Relaxed structures: NbNiGe

The crystal structure of NbNiGe was changed from P4/nmm to P-62m or I4/mmm. The composition was held, and the atoms and the lattice relaxed within each structure's symmetry.

NbNiGe (P4/nmm), relaxed in optB86b-vdW (VASP):
{"group": "P4/nmm", "origin": 2, "cell": {"a": 3.64, "c": 6.551}, "sites": [["Ge", "2c", 0.25, 0.25, 0.2353], ["Nb", "2c", 0.25, 0.25, 0.643], ["Ni", "2a", 0.25, 0.75, 0]]}

NbNiGe (P4/nmm), relaxed in SOGGA (VASP):
{"group": "P4/nmm", "origin": 2, "cell": {"a": 3.595, "c": 6.461}, "sites": [["Ge", "2c", 0.25, 0.25, 0.2355], ["Nb", "2c", 0.25, 0.25, 0.6444], ["Ni", "2a", 0.25, 0.75, 0]]}

NbNiGe (P4/nmm), relaxed in LAK (VASP):
{"group": "P4/nmm", "origin": 2, "cell": {"a": 3.66, "c": 6.622}, "sites": [["Ge", "2c", 0.25, 0.25, 0.2336], ["Nb", "2c", 0.25, 0.25, 0.6411], ["Ni", "2a", 0.25, 0.75, 0]]}

NbNiGe (P-62m), relaxed in PBEsol (our DFT code):
{"group": "P-62m", "cell": {"a": 6.25, "c": 3.72}, "sites": [["Ge", "1a", 0, 0, 0], ["Ge", "2d", "1/3", "2/3", 0.5], ["Nb", "3f", 0, 0.4191, 0], ["Ni", "3g", 0, 0.7527, 0.5]]}

NbNiGe (P-62m), relaxed in optB86b-vdW (VASP):
{"group": "P-62m", "cell": {"a": 6.317, "c": 3.757}, "sites": [["Ge", "1a", 0, 0, 0], ["Ge", "2d", "1/3", "2/3", 0.5], ["Nb", "3f", 0, 0.4189, 0], ["Ni", "3g", 0, 0.7525, 0.5]]}

NbNiGe (P-62m), relaxed in LAK (VASP):
{"group": "P-62m", "cell": {"a": 6.377, "c": 3.768}, "sites": [["Ge", "1a", 0, 0, 0], ["Ge", "2d", "1/3", "2/3", 0.5], ["Nb", "3f", 0, 0.4177, 0], ["Ni", "3g", 0, 0.7517, 0.5]]}

NbNiGe (I4/mmm), relaxed in optB86b-vdW (VASP):
{"group": "I4/mmm", "cell": {"a": 3.652, "c": 13.029}, "sites": [["Ge", "4e", 0, 0, 0.3772], ["Nb", "4e", 0, 0, 0.1725], ["Ni", "4c", 0, 0.5, 0]]}

NbNiGe (I4/mmm), relaxed in SOGGA (VASP):
{"group": "I4/mmm", "cell": {"a": 3.604, "c": 12.866}, "sites": [["Ge", "4e", 0, 0, 0.3779], ["Nb", "4e", 0, 0, 0.1728], ["Ni", "4c", 0, 0.5, 0]]}

NbNiGe (I4/mmm), relaxed in LAK (VASP):
{"group": "I4/mmm", "cell": {"a": 3.669, "c": 13.167}, "sites": [["Ge", "4e", 0, 0, 0.3782], ["Nb", "4e", 0, 0, 0.1738], ["Ni", "4c", 0, 0.5, 0]]}
